Relaxed structures: In2PAs

Superlattices of In2PAs and Ga2PAs were built with (001) interfaces. Each has n planes of In and then n of Ga, and n was varied. Each stands free: its atoms and lattice relaxed, so the two kinds of layer share one in-plane lattice. The two pure crystals are given unstrained, in the same structure.

In2PAs (P-4m2), relaxed in BLYP (VASP):
{"group": "P-4m2", "cell": {"a": 4.383, "c": 6.193}, "sites": [["As", "1c", 0.5, 0.5, 0.5], ["In", "2g", 0, 0.5, 0.2418], ["P", "1a", 0, 0, 0]]}

In2PAs (P-4m2), relaxed in PBEsol+D3(BJ) (SIESTA):
{"group": "P-4m2", "cell": {"a": 4.22, "c": 5.954}, "sites": [["As", "1c", 0.5, 0.5, 0.5], ["In", "2g", 0, 0.5, 0.2416], ["P", "1a", 0, 0, 0]]}

InGaPAs (Pmm2), 1 + 1 superlattice, relaxed in r2SCAN (our DFT code):
{"group": "Pmm2", "cell": {"a": 4.065, "b": 4.091, "c": 5.815}, "sites": [["As", "1d", 0.5, 0.5, 0.5212], ["Ga", "1c", 0.5, 0, 0.7575], ["In", "1b", 0, 0.5, 0.2413], ["P", "1a", 0, 0, 0.98]]}

InGaPAs (Pmm2), 1 + 1 superlattice, relaxed in PBEsol (our DFT code):
{"group": "Pmm2", "cell": {"a": 4.054, "b": 4.081, "c": 5.787}, "sites": [["As", "1d", 0.5, 0.5, 0.5211], ["Ga", "1c", 0.5, 0, 0.7579], ["In", "1b", 0, 0.5, 0.2409], ["P", "1a", 0, 0, 0.9802]]}

InGaPAs (Pmm2), 1 + 1 superlattice, relaxed in BLYP (VASP):
{"group": "Pmm2", "cell": {"a": 4.198, "b": 4.226, "c": 5.995}, "sites": [["As", "1d", 0.5, 0.5, 0.5198], ["Ga", "1c", 0.5, 0, 0.7578], ["In", "1b", 0, 0.5, 0.2407], ["P", "1a", 0, 0, 0.9817]]}

InGaPAs (Pmm2), 1 + 1 superlattice, relaxed in r2SCAN+rVV10 (VASP):
{"group": "Pmm2", "cell": {"a": 4.05, "b": 4.077, "c": 5.795}, "sites": [["As", "1d", 0.5, 0.5, 0.5213], ["Ga", "1c", 0.5, 0, 0.7577], ["In", "1b", 0, 0.5, 0.2411], ["P", "1a", 0, 0, 0.9799]]}

InGaPAs (Pmm2), 1 + 1 superlattice, relaxed in PBEsol+D3(BJ) (SIESTA):
{"group": "Pmm2", "cell": {"a": 4.045, "b": 4.073, "c": 5.774}, "sites": [["As", "1d", 0.5, 0.5, 0.5208], ["Ga", "1c", 0.5, 0, 0.7581], ["In", "1b", 0, 0.5, 0.2406], ["P", "1a", 0, 0, 0.9806]]}

InGaPAs (P-4m2), 2 + 2 superlattice, relaxed in r2SCAN (our DFT code):
{"group": "P-4m2", "cell": {"a": 4.078, "c": 11.629}, "sites": [["As", "2f", 0.5, 0.5, 0.2697], ["Ga", "2g", 0, 0.5, 0.6117], ["In", "2g", 0, 0.5, 0.1302], ["P", "1a", 0, 0, 0], ["P", "1d", 0, 0, 0.5]]}

InGaPAs (P-4m2), 2 + 2 superlattice, relaxed in PBEsol (our DFT code):
{"group": "P-4m2", "cell": {"a": 4.068, "c": 11.577}, "sites": [["As", "2f", 0.5, 0.5, 0.2695], ["Ga", "2g", 0, 0.5, 0.6117], ["In", "2g", 0, 0.5, 0.13], ["P", "1a", 0, 0, 0], ["P", "1d", 0, 0, 0.5]]}

InGaPAs (P-4m2), 2 + 2 superlattice, relaxed in r2SCAN+rVV10 (VASP):
{"group": "P-4m2", "cell": {"a": 4.064, "c": 11.591}, "sites": [["As", "2f", 0.5, 0.5, 0.2698], ["Ga", "2g", 0, 0.5, 0.6117], ["In", "2g", 0, 0.5, 0.1302], ["P", "1a", 0, 0, 0], ["P", "1d", 0, 0, 0.5]]}

InGaPAs (Pmm2), 3 + 3 superlattice, relaxed in r2SCAN (our DFT code):
{"group": "Pmm2", "cell": {"a": 4.075, "b": 4.083, "c": 17.441}, "sites": [["As", "1d", 0.5, 0.5, 0.1863], ["As", "1d", 0.5, 0.5, 0.4937], ["As", "1d", 0.5, 0.5, 0.8271], ["Ga", "1b", 0, 0.5, 0.414], ["Ga", "1c", 0.5, 0, 0.2651], ["Ga", "1c", 0.5, 0, 0.5734], ["In", "1b", 0, 0.5, 0.0931], ["In", "1b", 0, 0.5, 0.7346], ["In", "1c", 0.5, 0, 0.9193], ["P", "1a", 0, 0, 0.0064], ["P", "1a", 0, 0, 0.3397], ["P", "1a", 0, 0, 0.6472]]}

InGaPAs (Pmm2), 3 + 3 superlattice, relaxed in PBEsol (our DFT code):
{"group": "Pmm2", "cell": {"a": 4.064, "b": 4.073, "c": 17.365}, "sites": [["As", "1d", 0.5, 0.5, 0.186], ["As", "1d", 0.5, 0.5, 0.4938], ["As", "1d", 0.5, 0.5, 0.8272], ["Ga", "1b", 0, 0.5, 0.4139], ["Ga", "1c", 0.5, 0, 0.2651], ["Ga", "1c", 0.5, 0, 0.5737], ["In", "1b", 0, 0.5, 0.0928], ["In", "1b", 0, 0.5, 0.7347], ["In", "1c", 0.5, 0, 0.9195], ["P", "1a", 0, 0, 0.0063], ["P", "1a", 0, 0, 0.3396], ["P", "1a", 0, 0, 0.6474]]}

InGaPAs (Pmm2), 3 + 3 superlattice, relaxed in r2SCAN+rVV10 (VASP):
{"group": "Pmm2", "cell": {"a": 4.06, "b": 4.069, "c": 17.386}, "sites": [["As", "1d", 0.5, 0.5, 0.1862], ["As", "1d", 0.5, 0.5, 0.4938], ["As", "1d", 0.5, 0.5, 0.8271], ["Ga", "1b", 0, 0.5, 0.414], ["Ga", "1c", 0.5, 0, 0.265], ["Ga", "1c", 0.5, 0, 0.5736], ["In", "1b", 0, 0.5, 0.093], ["In", "1b", 0, 0.5, 0.7346], ["In", "1c", 0.5, 0, 0.9194], ["P", "1a", 0, 0, 0.0064], ["P", "1a", 0, 0, 0.3397], ["P", "1a", 0, 0, 0.6473]]}
